Hexagonal MoNiGa from first principles

This crystal was derived from TaNiGa (P-62m) by replacing Ta by Mo.

The geometry is from r2SCAN (our DFT code, 500 eV cutoff) under symmetry constraints. Single-point runs followed with the hybrid HSE06 (our DFT code) and the hybrid HSE03 (our DFT code). Values from PBEsol (our DFT code) follow a separate relaxation.

Computing times, on virtual CPUs of a shared AMD EPYC server
Method | k-points | One run
r2SCAN (our DFT code) | 6×6×8 | 55 s on 1 CPU
r2SCAN (GPAW) | 6×6×8 | not given
PBEsol (our DFT code) | 6×6×8 | 33 s on 1 CPU
MS-B86bl (VASP) | 6×6×8 | not given
HSE06 (our DFT code) | 6×6×8 | 69 s on 6 CPUs
HSE03 (our DFT code) | 6×6×8 | 63 s on 6 CPUs
One run is the wall time to compute the 9-atom cell from scratch, at fixed geometry with those k-points, plus any analysis of its bands, orbitals and charges, which differs between methods.

The cell's proportions changed by 54% as it relaxed. A machine-learned potential finds that this structure, once disturbed, distorts and gains at least 12 meV per atom. The properties listed below are for a state with no moment on Ni. HSE06 tends to make a metal's bands too wide and its moments too large, so a GGA is often nearer to measurement. HSE03 tends to make a metal's bands too wide and its moments too large, so a GGA is often nearer to measurement. HSE03 is the screened hybrid HSE with about the range that was first printed for it, which is shorter than HSE06's. The density of states is a broadened average over interpolated bands, and can be 20% or more from the value at the Fermi level itself.

The crystal is hexagonal (P-62m). Its primitive cell in extended XYZ format, in Å:
9
Lattice="7.1325 0 0 -3.5663 6.1769 0 0 0 2.7213" pbc="T T T"
Ni 0 0 0
Ni 0 4.118 1.361
Ni 3.566 2.059 1.361
Ga 5.067 0 1.361
Ga 1.033 1.789 1.361
Ga -2.533 4.388 1.361
Mo 2.658 0 0
Mo 2.237 3.875 0
Mo -1.329 2.302 0

Property | Method and value
Formation energy (eV/atom) | r2SCAN gives −0.032, PBEsol gives −0.082
Volume per atom (Å³) | r2SCAN gives 13.32, PBEsol gives 13.15
Bulk modulus (GPa) | PBEsol gives 213
Density of states at E_F (states/eV per atom) | r2SCAN gives 1.17, HSE06 gives 0.85, PBEsol gives 1.18, HSE03 gives 0.93
Shear modulus (GPa) | PBEsol gives 56
Debye temperature from elasticity (K) | PBEsol gives 348
Highest phonon at Γ (cm⁻¹) | PBEsol gives 254

It has no band gap in r2SCAN, and the states at the Fermi level are mainly Mo d and Ni d. It has none in HSE06 or HSE03 either. The machine-learned potential MACE-MPA-0 has no result, as it relaxes the parent to another structure.

At 0 K, PBEsol finds no imaginary vibration at the zone centre.